Relaxed structures: HfSb2

In HfSb2, a fraction x of the Sb atoms was replaced by Bi. Every composition used one cell of 12 atoms with 8 of these sites, and the atoms and the lattice relaxed.

HfSb2 (P4/nmm), relaxed in r2SCAN (our DFT code):
{"group": "P4/nmm", "origin": 2, "cell": {"a": 4.131, "c": 8.52}, "sites": [["Hf", "2c", 0.25, 0.25, 0.735], ["Sb", "2a", 0.25, 0.75, 0], ["Sb", "2c", 0.25, 0.25, 0.3818]]}

HfSb2 (P4/nmm), relaxed in PBEsol (our DFT code):
{"group": "P4/nmm", "origin": 2, "cell": {"a": 4.094, "c": 8.427}, "sites": [["Hf", "2c", 0.25, 0.25, 0.7358], ["Sb", "2a", 0.25, 0.75, 0], ["Sb", "2c", 0.25, 0.25, 0.3812]]}

HfSb2 (P4/nmm), relaxed in OFR2 (VASP):
{"group": "P4/nmm", "origin": 2, "cell": {"a": 4.103, "c": 8.436}, "sites": [["Hf", "2c", 0.25, 0.25, 0.7351], ["Sb", "2a", 0.25, 0.75, 0], ["Sb", "2c", 0.25, 0.25, 0.3813]]}

HfSb2 (P4/nmm), relaxed in r2SCAN+SOC (our DFT code):
{"group": "P4/nmm", "origin": 2, "cell": {"a": 4.131, "c": 8.513}, "sites": [["Hf", "2c", 0.25, 0.25, 0.7352], ["Sb", "2a", 0.25, 0.75, 0], ["Sb", "2c", 0.25, 0.25, 0.3821]]}

HfSb2 (P4/nmm), relaxed in HSE06 (our DFT code):
{"group": "P4/nmm", "origin": 2, "cell": {"a": 4.115, "c": 8.503}, "sites": [["Hf", "2c", 0.25, 0.25, 0.7351], ["Sb", "2a", 0.25, 0.75, 0], ["Sb", "2c", 0.25, 0.25, 0.3824]]}

HfSb2 (P4/nmm), relaxed in HSE12s+SOC (our DFT code):
{"group": "P4/nmm", "origin": 2, "cell": {"a": 4.113, "c": 8.501}, "sites": [["Hf", "2c", 0.25, 0.25, 0.2647], ["Sb", "2a", 0.25, 0.75, 0], ["Sb", "2c", 0.25, 0.25, 0.617]]}

Hf4Bi3Sb5 (Fmm2), relaxed in PBEsol (our DFT code):
{"group": "Fmm2", "cell": {"a": 8.317, "b": 8.322, "c": 17.01}, "sites": [["Bi", "4a", 0, 0, 0.5003], ["Bi", "8c", 0, 0.2467, 0.3105], ["Hf", "8c", 0, 0.2443, 0.1316], ["Hf", "8d", 0.2445, 0, 0.8685], ["Sb", "4a", 0, 0, 0.0001], ["Sb", "8b", 0.25, 0.25, 0.0001], ["Sb", "8d", 0.247, 0, 0.6892]]}

Hf4Bi3Sb5 (Fmm2), relaxed in OFR2 (VASP):
{"group": "Fmm2", "cell": {"a": 8.328, "b": 8.332, "c": 17.016}, "sites": [["Bi", "4a", 0, 0, 0.5003], ["Bi", "8c", 0, 0.247, 0.3103], ["Hf", "8c", 0, 0.2447, 0.1318], ["Hf", "8d", 0.2449, 0, 0.8681], ["Sb", "4a", 0, 0, 0.0001], ["Sb", "8b", 0.25, 0.25, 0.0001], ["Sb", "8d", 0.2474, 0, 0.6895]]}

Hf4Bi3Sb5 (Fmm2), relaxed in r2SCAN+SOC (our DFT code):
{"group": "Fmm2", "cell": {"a": 8.392, "b": 8.4, "c": 17.162}, "sites": [["Bi", "4a", 0, 0, 0.5003], ["Bi", "8c", 0, 0.247, 0.3098], ["Hf", "8c", 0, 0.2443, 0.1316], ["Hf", "8d", 0.2448, 0, 0.8685], ["Sb", "4a", 0, 0, 0.9999], ["Sb", "8b", 0.25, 0.25, 0.5], ["Sb", "8d", 0.2474, 0, 0.6901]]}

Hf4Bi3Sb5 (Fmm2), relaxed in HSE06 (our DFT code):
{"group": "Fmm2", "cell": {"a": 8.356, "b": 8.362, "c": 17.158}, "sites": [["Bi", "4a", 0, 0, 0.5003], ["Bi", "8c", 0, 0.247, 0.31], ["Hf", "8c", 0, 0.2447, 0.1318], ["Hf", "8d", 0.2449, 0, 0.8682], ["Sb", "4a", 0, 0, 0.0001], ["Sb", "8b", 0.25, 0.25, 0], ["Sb", "8d", 0.2473, 0, 0.6898]]}

Hf4Bi3Sb5 (Fmm2), relaxed in HSE12s+SOC (our DFT code):
{"group": "Fmm2", "cell": {"a": 8.355, "b": 8.366, "c": 17.137}, "sites": [["Bi", "4a", 0, 0, 0.5003], ["Bi", "8c", 0, 0.247, 0.3094], ["Hf", "8c", 0, 0.2445, 0.1316], ["Hf", "8d", 0.245, 0, 0.8684], ["Sb", "4a", 0, 0, 0], ["Sb", "8b", 0.25, 0.25, 0.4999], ["Sb", "8d", 0.2473, 0, 0.6904]]}

Hf4Bi5Sb3 (Fmm2), relaxed in PBEsol (our DFT code):
{"group": "Fmm2", "cell": {"a": 8.408, "b": 8.411, "c": 17.12}, "sites": [["Bi", "4a", 0, 0, 0.9388], ["Bi", "8b", 0.25, 0.25, 0.0612], ["Bi", "8d", 0.2494, 0, 0.7501], ["Hf", "4a", 0, 0, 0.119], ["Hf", "4a", 0, 0, 0.6169], ["Hf", "8b", 0.25, 0.25, 0.382], ["Sb", "4a", 0, 0, 0.4386], ["Sb", "8c", 0, 0.2498, 0.2501]]}

Hf4Bi5Sb3 (Fmm2), relaxed in OFR2 (VASP):
{"group": "Fmm2", "cell": {"a": 8.411, "b": 8.414, "c": 17.12}, "sites": [["Bi", "4a", 0, 0, 0.939], ["Bi", "8b", 0.25, 0.25, 0.061], ["Bi", "8d", 0.2495, 0, 0.7501], ["Hf", "4a", 0, 0, 0.1187], ["Hf", "4a", 0, 0, 0.6166], ["Hf", "8b", 0.25, 0.25, 0.3823], ["Sb", "4a", 0, 0, 0.439], ["Sb", "8c", 0, 0.2499, 0.25]]}

Hf4Bi5Sb3 (Fmm2), relaxed in r2SCAN+SOC (our DFT code):
{"group": "Fmm2", "cell": {"a": 8.487, "b": 8.493, "c": 17.253}, "sites": [["Bi", "4a", 0, 0, 0.9396], ["Bi", "8b", 0.25, 0.25, 0.0603], ["Bi", "8d", 0.2494, 0, 0.7501], ["Hf", "4a", 0, 0, 0.1191], ["Hf", "4a", 0, 0, 0.6169], ["Hf", "8b", 0.25, 0.25, 0.382], ["Sb", "4a", 0, 0, 0.4397], ["Sb", "8c", 0, 0.2498, 0.25]]}

Hf4Bi5Sb3 (Fmm2), relaxed in HSE06 (our DFT code):
{"group": "Fmm2", "cell": {"a": 8.442, "b": 8.451, "c": 17.272}, "sites": [["Bi", "4a", 0, 0, 0.9394], ["Bi", "8b", 0.25, 0.25, 0.0606], ["Bi", "8d", 0.2495, 0, 0.7501], ["Hf", "4a", 0, 0, 0.1187], ["Hf", "4a", 0, 0, 0.6166], ["Hf", "8b", 0.25, 0.25, 0.3823], ["Sb", "4a", 0, 0, 0.4393], ["Sb", "8c", 0, 0.2498, 0.25]]}

Hf4Bi5Sb3 (Fmm2), relaxed in HSE12s+SOC (our DFT code):
{"group": "Fmm2", "cell": {"a": 8.448, "b": 8.461, "c": 17.227}, "sites": [["Bi", "4a", 0, 0, 0.9398], ["Bi", "8b", 0.25, 0.25, 0.06], ["Bi", "8d", 0.2495, 0, 0.7502], ["Hf", "4a", 0, 0, 0.119], ["Hf", "4a", 0, 0, 0.617], ["Hf", "8b", 0.25, 0.25, 0.382], ["Sb", "4a", 0, 0, 0.44], ["Sb", "8c", 0, 0.2498, 0.2499]]}

Hf4Bi7Sb (I-42m), relaxed in PBEsol (our DFT code):
{"group": "I-42m", "cell": {"a": 6.009, "c": 17.223}, "sites": [["Bi", "2b", 0, 0, 0.5], ["Bi", "4c", 0, 0.5, 0], ["Bi", "8i", 0.2464, 0.2464, 0.3119], ["Hf", "8i", 0.2437, 0.2437, 0.1324], ["Sb", "2a", 0, 0, 0]]}

Hf4Bi7Sb (I-42m), relaxed in OFR2 (VASP):
{"group": "I-42m", "cell": {"a": 6.006, "c": 17.22}, "sites": [["Bi", "2b", 0, 0, 0.5], ["Bi", "4c", 0, 0.5, 0], ["Bi", "8i", 0.2468, 0.2468, 0.3115], ["Hf", "8i", 0.2441, 0.2441, 0.1326], ["Sb", "2a", 0, 0, 0]]}

Hf4Bi7Sb (I-42m), relaxed in r2SCAN+SOC (our DFT code):
{"group": "I-42m", "cell": {"a": 6.069, "c": 17.344}, "sites": [["Bi", "2b", 0, 0, 0.5], ["Bi", "4c", 0, 0.5, 0], ["Bi", "8i", 0.2468, 0.2468, 0.3107], ["Hf", "8i", 0.2435, 0.2435, 0.1321], ["Sb", "2a", 0, 0, 0]]}

Hf4Bi7Sb (I-42m), relaxed in HSE06 (our DFT code):
{"group": "I-42m", "cell": {"a": 6.033, "c": 17.384}, "sites": [["Bi", "2b", 0, 0, 0.5], ["Bi", "4c", 0, 0.5, 0], ["Bi", "8i", 0.2467, 0.2467, 0.3111], ["Hf", "8i", 0.2442, 0.2442, 0.1326], ["Sb", "2a", 0, 0, 0]]}

Hf4Bi7Sb (I-42m), relaxed in HSE12s+SOC (our DFT code):
{"group": "I-42m", "cell": {"a": 6.044, "c": 17.318}, "sites": [["Bi", "2b", 0, 0, 0.5], ["Bi", "4c", 0, 0.5, 0], ["Bi", "8i", 0.2467, 0.2467, 0.3103], ["Hf", "8i", 0.2438, 0.2438, 0.1321], ["Sb", "2a", 0, 0, 0]]}

HfBi2 (P4/nmm), relaxed in r2SCAN (our DFT code):
{"group": "P4/nmm", "origin": 2, "cell": {"a": 4.31, "c": 8.738}, "sites": [["Bi", "2a", 0.25, 0.75, 0], ["Bi", "2c", 0.25, 0.25, 0.3769], ["Hf", "2c", 0.25, 0.25, 0.7321]]}

HfBi2 (P4/nmm), relaxed in PBEsol (our DFT code):
{"group": "P4/nmm", "origin": 2, "cell": {"a": 4.276, "c": 8.638}, "sites": [["Bi", "2a", 0.25, 0.75, 0], ["Bi", "2c", 0.25, 0.25, 0.3753], ["Hf", "2c", 0.25, 0.25, 0.7325]]}

HfBi2 (P4/nmm), relaxed in OFR2 (VASP):
{"group": "P4/nmm", "origin": 2, "cell": {"a": 4.272, "c": 8.635}, "sites": [["Bi", "2a", 0.25, 0.75, 0], ["Bi", "2c", 0.25, 0.25, 0.6237], ["Hf", "2c", 0.25, 0.25, 0.2678]]}

HfBi2 (P4/nmm), relaxed in r2SCAN+SOC (our DFT code):
{"group": "P4/nmm", "origin": 2, "cell": {"a": 4.318, "c": 8.7}, "sites": [["Bi", "2a", 0.25, 0.75, 0], ["Bi", "2c", 0.25, 0.25, 0.3783], ["Hf", "2c", 0.25, 0.25, 0.7328]]}

HfBi2 (P4/nmm), relaxed in HSE06 (our DFT code):
{"group": "P4/nmm", "origin": 2, "cell": {"a": 4.292, "c": 8.722}, "sites": [["Bi", "2a", 0.25, 0.75, 0], ["Bi", "2c", 0.25, 0.25, 0.6228], ["Hf", "2c", 0.25, 0.25, 0.2679]]}

HfBi2 (P4/nmm), relaxed in HSE12s+SOC (our DFT code):
{"group": "P4/nmm", "origin": 2, "cell": {"a": 4.301, "c": 8.686}, "sites": [["Bi", "2a", 0.25, 0.75, 0], ["Bi", "2c", 0.25, 0.25, 0.3789], ["Hf", "2c", 0.25, 0.25, 0.7329]]}
